Relaxed structures: AgCl

Biaxial strain was applied to AgCl in the (001) plane. Positive strain is tensile. The atoms and the rest of the lattice relaxed, so that the only stress is the imposed one.

AgCl (Fm-3m), -1% biaxial strain in the (001) plane, relaxed in LDA (VASP):
{"group": "I4/mmm", "cell": {"a": 3.751, "c": 5.421}, "sites": [["Ag", "2a", 0, 0, 0], ["Cl", "2b", 0, 0, 0.5]]}

AgCl (Fm-3m), +2% biaxial strain in the (001) plane, relaxed in LDA (VASP):
{"group": "I4/mmm", "cell": {"a": 3.865, "c": 5.245}, "sites": [["Ag", "2a", 0, 0, 0], ["Cl", "2b", 0, 0, 0.5]]}

AgCl (Fm-3m), +2% biaxial strain in the (001) plane, other dimensions held, relaxed in LDA (VASP):
{"group": "I4/mmm", "cell": {"a": 3.865, "c": 5.359}, "sites": [["Ag", "2a", 0, 0, 0], ["Cl", "2b", 0, 0, 0.5]]}
